Relaxed structures: AgTlI2

Films of AgTlI2 with (100) faces were cut to different thicknesses. Each has the bulk's composition, and bare surfaces. The in-plane lattice was held at the bulk's, and all atoms relaxed.

The (100) surface of AgTlI2 (I4/mcm), 4.1 Å film, relaxed in HSE06:
8
Lattice="8.487 0 0 0 7.8177 0 0 0 15.9694" pbc="T T F"
I 6.775 0 6.657
I 1.712 3.909 6.657
Ag 0 1.954 7.985
Tl 4.244 1.954 7.985
Ag 0 5.863 7.985
Tl 4.244 5.863 7.985
I 1.712 0 9.313
I 6.775 3.909 9.313

The (100) surface of AgTlI2 (I4/mcm), 4.1 Å film, relaxed in PBEsol:
8
Lattice="8.2055 0 0 0 7.5718 0 0 0 15.9694" pbc="T T F"
I 6.574 0 6.621
I 1.631 3.786 6.621
Ag 0 1.893 7.985
Tl 4.103 1.893 7.985
Ag 0 5.679 7.985
Tl 4.103 5.679 7.985
I 1.631 0 9.348
I 6.574 3.786 9.348

The (100) surface of AgTlI2 (I4/mcm), 4.1 Å film, relaxed in r2SCAN:
8
Lattice="8.4173 0 0 0 7.7695 0 0 0 15.9694" pbc="T T F"
I 6.729 0 6.63
I 1.688 3.885 6.63
Ag 0 1.942 7.985
Tl 4.209 1.942 7.985
Ag 0 5.827 7.985
Tl 4.209 5.827 7.985
I 1.688 0 9.339
I 6.729 3.885 9.339

The (100) surface of AgTlI2 (I4/mcm), 12.3 Å film, relaxed in HSE06:
24
Lattice="8.487 0 0 0 7.8177 0 0 0 24.1749" pbc="T T F"
I 6.776 0 6.357
I 1.711 3.909 6.357
Ag 0 1.954 7.534
Ag 0 5.863 7.534
Tl 4.244 1.954 8.056
Tl 4.244 5.863 8.056
I 1.494 0 9.23
I 6.993 3.909 9.23
I 5.783 0 10.632
I 2.704 3.909 10.632
Tl 0 1.954 12.087
Ag 4.244 1.954 12.087
Tl 0 5.863 12.087
Ag 4.244 5.863 12.087
I 2.704 0 13.543
I 5.783 3.909 13.543
I 6.993 0 14.945
I 1.494 3.909 14.945
Tl 4.244 1.954 16.119
Tl 4.244 5.863 16.119
Ag 0 1.954 16.641
Ag 0 5.863 16.641
I 1.711 0 17.818
I 6.776 3.909 17.818

The (100) surface of AgTlI2 (I4/mcm), 12.3 Å film, relaxed in PBEsol:
24
Lattice="8.2055 0 0 0 7.5718 0 0 0 24.1749" pbc="T T F"
I 6.582 0 6.506
I 1.624 3.786 6.506
Ag 0 1.893 7.767
Ag 0 5.679 7.767
Tl 4.103 1.893 8.155
Tl 4.103 5.679 8.155
I 1.461 0 9.393
I 6.745 3.786 9.393
I 5.609 0 10.638
I 2.596 3.786 10.638
Tl 0 1.893 12.087
Ag 4.103 1.893 12.087
Tl 0 5.679 12.087
Ag 4.103 5.679 12.087
I 2.596 0 13.537
I 5.609 3.786 13.537
I 6.745 0 14.782
I 1.461 3.786 14.782
Tl 4.103 1.893 16.02
Tl 4.103 5.679 16.02
Ag 0 1.893 16.408
Ag 0 5.679 16.408
I 1.624 0 17.669
I 6.582 3.786 17.669

The (100) surface of AgTlI2 (I4/mcm), 12.3 Å film, relaxed in r2SCAN:
24
Lattice="8.4173 0 0 0 7.7695 0 0 0 24.1749" pbc="T T F"
I 6.74 0 6.387
I 1.677 3.885 6.387
Ag 0 1.942 7.625
Ag 0 5.827 7.625
Tl 4.209 1.942 8.07
Tl 4.209 5.827 8.07
I 1.496 0 9.293
I 6.922 3.885 9.293
I 5.746 0 10.624
I 2.672 3.885 10.624
Tl 0 1.942 12.087
Ag 4.209 1.942 12.087
Tl 0 5.827 12.087
Ag 4.209 5.827 12.087
I 2.672 0 13.55
I 5.746 3.885 13.55
I 6.922 0 14.882
I 1.496 3.885 14.882
Tl 4.209 1.942 16.105
Tl 4.209 5.827 16.105
Ag 0 1.942 16.55
Ag 0 5.827 16.55
I 1.677 0 17.788
I 6.74 3.885 17.788
